Relaxed structures: Sr3InAlSi2

Films of Sr3InAlSi2 were cut with (010) or (100) faces. Each has the bulk's composition, and bare surfaces. Indices refer to the conventional cell of the ordered crystal (Imm2). The in-plane lattice was held at the bulk's, and all atoms relaxed.

Sr3InAlSi2 (Imm2), relaxed in PBEsol:
{"group": "Imm2", "cell": {"a": 4.235, "b": 4.771, "c": 19.422}, "sites": [["Al", "2b", 0, 0.5, 0.885], ["In", "2b", 0, 0.5, 0.7486], ["Si", "2a", 0, 0, 0.1682], ["Si", "2a", 0, 0, 0.4545], ["Sr", "2a", 0, 0, 0.0003], ["Sr", "2a", 0, 0, 0.6274], ["Sr", "2b", 0, 0.5, 0.3172]]}

The (010) surface of Sr3InAlSi2 (Imm2), 9.5 Å film, relaxed in r2SCAN:
28
Lattice="19.5302 0 0 0 4.2699 0 0 0 20.1565" pbc="T T F"
Sr 13.266 0 6.232
In 4.929 0 6.43
Sr 9.405 2.135 6.414
Sr 17.422 2.135 6.394
Al 2.204 0 6.462
Si 1.04 2.135 6.948
Si 6.287 2.135 7.047
In 14.695 2.135 8.41
Si 10.665 0 8.526
Si 16.283 0 8.49
Al 12.012 2.135 8.547
Sr 0.086 0 9.051
Sr 7.185 0 9.109
Sr 3.613 2.135 9.124
Sr 13.378 0 11.033
Sr 16.95 2.135 11.047
Sr 9.851 2.135 11.106
Al 2.247 0 11.61
Si 0.9 2.135 11.63
In 4.929 0 11.747
Si 6.518 2.135 11.667
Si 16.053 0 13.11
Si 10.805 0 13.208
Sr 19.17 0 13.743
Al 11.969 2.135 13.694
In 14.694 2.135 13.727
Sr 7.657 0 13.762
Sr 3.501 2.135 13.924

The (010) surface of Sr3InAlSi2 (Imm2), 9.5 Å film, relaxed in PBEsol:
28
Lattice="19.4221 0 0 0 4.2351 0 0 0 20.1565" pbc="T T F"
Sr 13.187 0 6.346
Al 2.194 0 6.536
In 4.912 0 6.516
Sr 9.359 2.118 6.487
Sr 17.327 2.118 6.457
Si 1.02 2.118 7.006
Si 6.272 2.118 7.111
Si 16.208 0 8.51
In 14.616 2.118 8.472
Si 10.576 0 8.572
Al 11.934 2.118 8.583
Sr 0.065 0 9.075
Sr 7.175 0 9.14
Sr 3.587 2.118 9.129
Sr 13.298 0 11.028
Sr 16.886 2.118 11.017
Sr 9.776 2.118 11.082
Al 2.223 0 11.574
Si 0.865 2.118 11.584
Si 6.497 2.118 11.646
In 4.905 0 11.685
Si 15.983 0 13.046
Si 10.731 0 13.15
Al 11.905 2.118 13.62
In 14.623 2.118 13.64
Sr 7.616 0 13.699
Sr 19.07 0 13.67
Sr 3.476 2.118 13.811

The (100) surface of Sr3InAlSi2 (Imm2), 8.5 Å film, relaxed in r2SCAN:
28
Lattice="4.8715 0 0 0 19.5302 0 0 0 19.3525" pbc="T T F"
In 0 14.789 5.628
Sr 2.436 17.282 6.265
Sr 2.436 9.46 6.427
Al 0 12.172 6.393
Sr 0 3.604 6.623
Si 2.436 6.229 6.779
Si 2.436 1.023 6.962
Si 0 10.55 8.226
Sr 2.436 13.568 8.228
Si 0 16.112 8.151
Sr 0 19.497 8.743
Sr 0 7.185 8.772
Al 2.436 2.254 8.992
In 2.436 4.896 8.962
Al 0 12.02 10.36
In 0 14.661 10.391
Sr 2.436 9.732 10.61
Sr 2.436 16.95 10.58
Si 2.436 0.785 11.127
Sr 0 3.803 11.125
Si 2.436 6.347 11.202
Si 0 10.788 12.39
Si 0 15.994 12.574
Sr 2.436 13.369 12.73
Sr 0 19.225 12.926
Al 2.436 2.407 12.96
Sr 0 7.517 13.088
In 2.436 5.024 13.725

The (100) surface of Sr3InAlSi2 (Imm2), 8.5 Å film, relaxed in PBEsol:
28
Lattice="4.7707 0 0 0 19.4221 0 0 0 19.3525" pbc="T T F"
In 0 14.714 5.685
Sr 2.385 17.23 6.328
Al 0 12.088 6.432
Sr 2.385 9.376 6.452
Sr 0 3.551 6.717
Si 2.385 6.182 6.824
Si 2.385 1.044 7.027
Si 0 10.422 8.232
Sr 2.385 13.527 8.203
Si 0 16.075 8.162
Sr 0 7.142 8.814
Sr 0 19.39 8.804
In 2.385 4.865 9.003
Al 2.385 2.248 9.086
Al 0 11.959 10.267
In 0 14.576 10.35
Sr 2.385 9.679 10.549
Sr 2.385 16.853 10.539
Si 2.385 0.711 11.12
Sr 0 3.816 11.149
Si 2.385 6.364 11.19
Si 0 10.755 12.326
Si 0 15.893 12.529
Sr 2.385 13.262 12.635
Al 2.385 2.377 12.92
Sr 0 19.087 12.901
Sr 0 7.519 13.024
In 2.385 5.003 13.668
